Relaxed structures from a DFT study of I on S's site in WS2 (P63/mmc)

They can include metastable forms and reference structures, such as a clean host or a free molecule. Learned potentials proposed many of the starting structures, and made any amorphous part.

A periodic cell (IS35W18, charge -2, net moment 1 μB), relaxed in HSE06:
54
Lattice="9.5115 0 0 4.7557 8.2372 0 0 0 12.4942" pbc="T T T"
S 1.595 0.914 1.516
S 4.758 0.906 1.524
S 7.927 0.913 1.509
S 3.169 3.659 1.521
S 6.346 3.656 1.528
S 9.519 3.659 1.523
S 4.756 6.401 1.535
S 7.923 6.403 1.524
S 11.098 6.403 1.522
W 3.172 1.838 3.07
W 6.347 1.82 3.071
W 9.509 1.815 3.069
W 4.749 4.556 3.079
W 7.925 4.575 3.07
W 11.104 4.574 3.074
W 6.342 7.32 3.072
W 9.505 7.308 3.078
W 12.673 7.33 3.07
S 1.604 0.912 4.611
S 4.756 0.911 4.63
S 7.919 0.91 4.616
S 3.164 3.657 4.637
S 6.354 3.652 4.627
S 9.517 3.664 4.613
S 4.754 6.406 4.625
S 7.92 6.402 4.628
S 11.102 6.406 4.632
I 9.54 1.836 7.305
S 3.193 1.825 7.875
S 6.33 1.792 7.855
S 4.777 4.586 7.904
S 7.907 4.601 7.856
S 11.111 4.59 7.876
S 6.366 7.294 7.854
S 9.504 7.311 7.891
S 12.645 7.319 7.854
W 1.652 0.864 9.43
W 4.762 0.921 9.433
W 7.862 0.873 9.446
W 6.384 3.606 9.426
W 3.178 3.656 9.422
W 9.501 3.751 9.433
W 7.915 6.396 9.44
W 11.108 6.401 9.435
W 4.741 6.475 9.425
S 9.517 1.837 10.883
S 4.777 4.588 10.942
S 3.175 1.839 10.984
S 6.33 1.81 11.01
S 7.911 4.586 10.992
S 11.116 4.568 10.984
S 6.35 7.31 10.992
S 9.508 7.313 10.982
S 12.662 7.317 11.008

A periodic cell (IS35W18, charge -1), relaxed in HSE06:
54
Lattice="9.5115 0 0 4.7557 8.2372 0 0 0 12.4942" pbc="T T T"
S 1.589 0.915 1.531
S 4.755 0.909 1.537
S 7.926 0.913 1.527
S 3.172 3.658 1.535
S 6.341 3.657 1.536
S 9.515 3.659 1.535
S 4.755 6.401 1.537
S 7.927 6.403 1.532
S 11.093 6.401 1.535
W 3.169 1.831 3.083
W 6.34 1.821 3.081
W 9.507 1.82 3.08
W 4.751 4.564 3.088
W 7.921 4.573 3.078
W 11.1 4.57 3.085
W 6.34 7.312 3.077
W 9.505 7.312 3.087
W 12.675 7.318 3.078
S 1.597 0.904 4.618
S 4.755 0.912 4.638
S 7.918 0.905 4.617
S 3.169 3.658 4.641
S 6.347 3.655 4.635
S 9.512 3.667 4.622
S 4.756 6.406 4.634
S 7.922 6.402 4.634
S 11.099 6.404 4.637
I 9.578 1.877 7.334
S 3.205 1.835 7.869
S 6.337 1.787 7.859
S 4.78 4.586 7.916
S 7.906 4.607 7.867
S 11.128 4.6 7.867
S 6.369 7.297 7.87
S 9.503 7.311 7.894
S 12.641 7.333 7.865
W 1.639 0.909 9.403
W 4.758 0.92 9.436
W 6.387 3.588 9.435
W 3.174 3.656 9.424
W 9.532 3.709 9.392
W 7.923 6.403 9.443
W 11.104 6.4 9.438
W 4.728 6.484 9.432
W 7.84 0.871 9.485
S 9.505 1.828 10.89
S 4.78 4.589 10.941
S 3.158 1.826 10.982
S 6.31 1.807 11.033
S 7.932 4.57 10.973
S 11.094 4.556 10.977
S 6.347 7.326 10.976
S 9.504 7.311 10.986
S 12.652 7.303 11.025

A periodic cell (IS35W18, charge +1), relaxed in DD-RSH-CAM:
54
Lattice="9.5115 0 0 4.7557 8.2372 0 0 0 12.4942" pbc="T T T"
S 1.586 0.914 1.554
S 4.758 0.912 1.551
S 7.929 0.914 1.554
S 3.176 3.66 1.551
S 6.341 3.66 1.551
S 9.514 3.658 1.554
S 4.758 6.403 1.551
S 7.929 6.405 1.551
S 11.098 6.405 1.551
W 3.172 1.827 3.1
W 6.334 1.827 3.099
W 9.509 1.824 3.103
W 4.754 4.57 3.104
W 7.92 4.572 3.099
W 11.099 4.571 3.099
W 6.339 7.31 3.099
W 9.509 7.315 3.103
W 12.68 7.31 3.099
S 1.599 0.906 4.641
S 7.917 0.906 4.641
S 9.513 3.672 4.641
S 4.758 0.914 4.652
S 3.175 3.66 4.653
S 6.343 3.66 4.654
S 4.759 6.403 4.654
S 7.928 6.404 4.652
S 11.1 6.403 4.652
I 9.513 1.829 7.429
S 3.206 1.828 7.857
S 6.304 1.827 7.858
S 4.755 4.572 7.86
S 7.903 4.608 7.851
S 11.115 4.604 7.856
S 6.36 7.281 7.851
S 9.511 7.318 7.865
S 12.663 7.285 7.856
W 1.629 0.889 9.389
W 4.759 0.914 9.418
W 7.893 0.893 9.39
W 3.171 3.66 9.41
W 6.349 3.66 9.408
W 9.513 3.71 9.389
W 4.761 6.412 9.407
W 7.933 6.409 9.42
W 11.099 6.407 9.418
S 9.512 1.827 10.876
S 3.16 1.821 10.963
S 6.349 1.823 10.961
S 4.757 4.573 10.957
S 7.932 4.57 10.964
S 11.088 4.567 10.964
S 6.342 7.324 10.964
S 9.511 7.318 10.976
S 12.682 7.326 10.962

A periodic cell (IS35W18, charge -1, net moment 2 μB), relaxed in DD-RSH-CAM:
54
Lattice="9.5115 0 0 4.7557 8.2372 0 0 0 12.4942" pbc="T T T"
S 1.589 0.913 1.526
S 4.758 0.91 1.528
S 7.928 0.912 1.524
S 3.173 3.662 1.53
S 6.342 3.661 1.532
S 9.515 3.66 1.528
S 4.758 6.402 1.535
S 7.927 6.405 1.53
S 11.097 6.404 1.53
W 3.172 1.83 3.076
W 6.339 1.825 3.076
W 9.509 1.822 3.077
W 4.753 4.567 3.086
W 7.923 4.574 3.078
W 11.099 4.571 3.079
W 6.34 7.313 3.079
W 9.507 7.314 3.084
W 12.678 7.316 3.078
S 1.601 0.909 4.616
S 4.758 0.915 4.634
S 7.918 0.909 4.617
S 3.17 3.658 4.638
S 6.347 3.656 4.635
S 9.514 3.669 4.619
S 4.756 6.406 4.637
S 7.926 6.404 4.635
S 11.1 6.405 4.636
I 9.514 1.817 7.329
S 3.19 1.821 7.884
S 6.32 1.812 7.874
S 4.76 4.577 7.882
S 7.909 4.603 7.868
S 11.102 4.591 7.885
S 6.359 7.288 7.865
S 9.507 7.314 7.893
S 12.659 7.3 7.869
W 1.648 0.861 9.444
W 4.761 0.917 9.438
W 7.88 0.878 9.435
W 3.18 3.663 9.425
W 6.356 3.653 9.423
W 4.756 6.424 9.424
W 7.921 6.403 9.446
W 11.104 6.406 9.44
W 9.498 3.749 9.451
S 9.517 1.835 10.896
S 3.178 1.839 10.989
S 6.34 1.828 10.99
S 4.762 4.577 10.967
S 7.905 4.585 10.997
S 11.114 4.574 10.99
S 6.341 7.303 10.998
S 9.511 7.318 10.992
S 12.681 7.314 10.995

A periodic cell (IS35W18, net moment 1 μB), relaxed in DD-RSH-CAM:
54
Lattice="9.5115 0 0 4.7557 8.2372 0 0 0 12.4942" pbc="T T T"
S 1.588 0.914 1.541
S 4.757 0.911 1.542
S 7.928 0.913 1.538
S 3.175 3.66 1.543
S 6.341 3.66 1.541
S 9.514 3.659 1.542
S 4.757 6.401 1.542
S 7.929 6.405 1.54
S 11.096 6.403 1.542
W 3.171 1.827 3.09
W 6.336 1.824 3.088
W 9.508 1.822 3.09
W 4.753 4.569 3.096
W 7.92 4.572 3.087
W 11.099 4.57 3.091
W 6.339 7.31 3.087
W 9.508 7.314 3.095
W 12.679 7.311 3.088
S 1.597 0.904 4.628
S 4.758 0.914 4.645
S 7.917 0.905 4.626
S 3.174 3.659 4.646
S 6.345 3.658 4.644
S 9.511 3.67 4.63
S 4.759 6.404 4.645
S 7.927 6.403 4.643
S 11.101 6.403 4.645
I 9.549 1.854 7.373
S 3.204 1.827 7.865
S 6.327 1.809 7.872
S 4.757 4.573 7.875
S 7.905 4.61 7.859
S 11.116 4.601 7.863
S 6.363 7.286 7.861
S 9.509 7.317 7.88
S 12.659 7.306 7.867
W 1.636 0.895 9.399
W 4.759 0.917 9.429
W 6.357 3.648 9.417
W 3.17 3.656 9.417
W 9.519 3.716 9.396
W 4.753 6.423 9.417
W 7.931 6.407 9.432
W 11.102 6.403 9.43
W 7.87 0.871 9.454
S 9.511 1.828 10.888
S 3.16 1.822 10.976
S 6.328 1.829 10.993
S 4.76 4.574 10.957
S 7.925 4.572 10.97
S 11.089 4.562 10.974
S 6.34 7.319 10.971
S 9.509 7.316 10.983
S 12.676 7.298 10.995

A periodic cell (IS35W18, charge -3), relaxed in DD-RSH-CAM:
54
Lattice="9.5115 0 0 4.7557 8.2372 0 0 0 12.4942" pbc="T T T"
S 1.597 0.914 1.497
S 4.76 0.907 1.515
S 7.921 0.908 1.497
S 3.161 3.664 1.505
S 6.346 3.663 1.511
S 9.515 3.657 1.515
S 4.76 6.4 1.528
S 7.915 6.41 1.51
S 11.098 6.403 1.514
W 3.167 1.848 3.057
W 6.349 1.837 3.06
W 9.51 1.803 3.061
W 4.744 4.55 3.073
W 7.918 4.591 3.063
W 11.101 4.574 3.069
W 6.345 7.335 3.069
W 9.499 7.304 3.071
W 12.677 7.33 3.065
S 1.608 0.922 4.615
S 4.759 0.917 4.622
S 7.912 0.913 4.616
S 3.154 3.659 4.642
S 6.356 3.658 4.628
S 9.511 3.662 4.607
S 4.755 6.408 4.63
S 7.913 6.408 4.632
S 11.101 6.408 4.629
I 9.538 1.77 7.276
S 6.33 1.794 7.848
S 7.924 4.6 7.849
S 6.361 7.281 7.822
S 12.644 7.306 7.838
S 3.186 1.83 7.865
S 4.781 4.585 7.899
S 11.091 4.579 7.874
S 9.505 7.312 7.885
W 1.636 0.838 9.408
W 4.761 0.93 9.425
W 7.881 0.866 9.421
W 6.403 3.623 9.422
W 3.164 3.669 9.419
W 7.9 6.405 9.437
W 11.109 6.393 9.432
W 4.748 6.477 9.418
W 9.491 3.773 9.467
S 9.52 1.84 10.877
S 4.778 4.589 10.938
S 3.167 1.844 10.972
S 6.343 1.813 10.992
S 7.902 4.615 11.007
S 11.123 4.578 11.001
S 6.344 7.317 11.001
S 9.509 7.324 10.982
S 12.665 7.326 11.002

A periodic cell (IS35W18, charge -2, net moment 1 μB), relaxed in DD-RSH-CAM:
54
Lattice="9.5115 0 0 4.7557 8.2372 0 0 0 12.4942" pbc="T T T"
S 1.595 0.914 1.515
S 4.759 0.907 1.524
S 7.927 0.913 1.508
S 3.17 3.659 1.52
S 6.347 3.657 1.527
S 9.519 3.659 1.522
S 4.756 6.401 1.534
S 7.923 6.403 1.524
S 11.098 6.403 1.522
W 3.172 1.838 3.071
W 6.347 1.82 3.073
W 9.509 1.815 3.071
W 4.749 4.557 3.081
W 7.926 4.576 3.072
W 11.104 4.574 3.076
W 6.342 7.32 3.074
W 9.505 7.308 3.08
W 12.674 7.33 3.071
S 1.604 0.912 4.614
S 4.757 0.912 4.635
S 7.92 0.91 4.62
S 3.164 3.657 4.642
S 6.354 3.653 4.632
S 9.517 3.665 4.618
S 4.754 6.407 4.631
S 7.92 6.402 4.632
S 11.102 6.407 4.637
I 9.54 1.835 7.302
S 12.645 7.319 7.85
S 3.192 1.825 7.871
S 6.33 1.792 7.851
S 4.776 4.585 7.9
S 7.906 4.601 7.852
S 11.111 4.589 7.871
S 6.366 7.293 7.85
S 9.504 7.31 7.887
W 1.651 0.865 9.428
W 4.762 0.921 9.431
W 7.862 0.873 9.444
W 6.383 3.607 9.424
W 3.177 3.656 9.42
W 9.501 3.75 9.431
W 7.915 6.397 9.438
W 11.108 6.4 9.433
W 4.741 6.474 9.423
S 9.517 1.837 10.884
S 4.776 4.588 10.944
S 3.174 1.838 10.985
S 6.33 1.81 11.01
S 7.911 4.586 10.992
S 11.115 4.567 10.985
S 6.35 7.31 10.993
S 9.508 7.313 10.983
S 12.662 7.317 11.009

A periodic cell (IS35W18, charge -1), relaxed in DD-RSH-CAM:
54
Lattice="9.5115 0 0 4.7557 8.2372 0 0 0 12.4942" pbc="T T T"
S 1.59 0.915 1.529
S 4.756 0.909 1.536
S 7.926 0.914 1.525
S 3.173 3.659 1.534
S 6.342 3.657 1.535
S 9.516 3.66 1.534
S 4.755 6.401 1.537
S 7.927 6.403 1.532
S 11.094 6.402 1.534
W 3.17 1.832 3.084
W 6.34 1.821 3.083
W 9.507 1.82 3.082
W 4.751 4.564 3.09
W 7.921 4.573 3.08
W 11.101 4.57 3.086
W 6.34 7.313 3.079
W 9.505 7.312 3.09
W 12.675 7.319 3.079
S 1.597 0.904 4.622
S 4.755 0.913 4.643
S 7.918 0.905 4.622
S 3.169 3.658 4.646
S 6.348 3.655 4.639
S 9.512 3.667 4.626
S 4.757 6.407 4.638
S 7.922 6.402 4.638
S 11.1 6.405 4.642
I 9.572 1.875 7.331
S 3.203 1.834 7.866
S 6.336 1.788 7.856
S 4.778 4.585 7.91
S 7.905 4.606 7.864
S 11.127 4.599 7.863
S 6.369 7.296 7.866
S 9.502 7.311 7.89
S 12.642 7.331 7.861
W 1.64 0.907 9.403
W 4.758 0.92 9.434
W 6.385 3.591 9.434
W 3.173 3.655 9.422
W 9.531 3.71 9.392
W 7.923 6.402 9.441
W 11.104 6.399 9.436
W 4.73 6.48 9.43
W 7.843 0.873 9.48
S 9.506 1.829 10.89
S 4.778 4.588 10.944
S 3.158 1.826 10.984
S 6.312 1.807 11.031
S 7.931 4.57 10.974
S 11.093 4.556 10.979
S 6.346 7.325 10.978
S 9.504 7.311 10.987
S 12.653 7.305 11.023
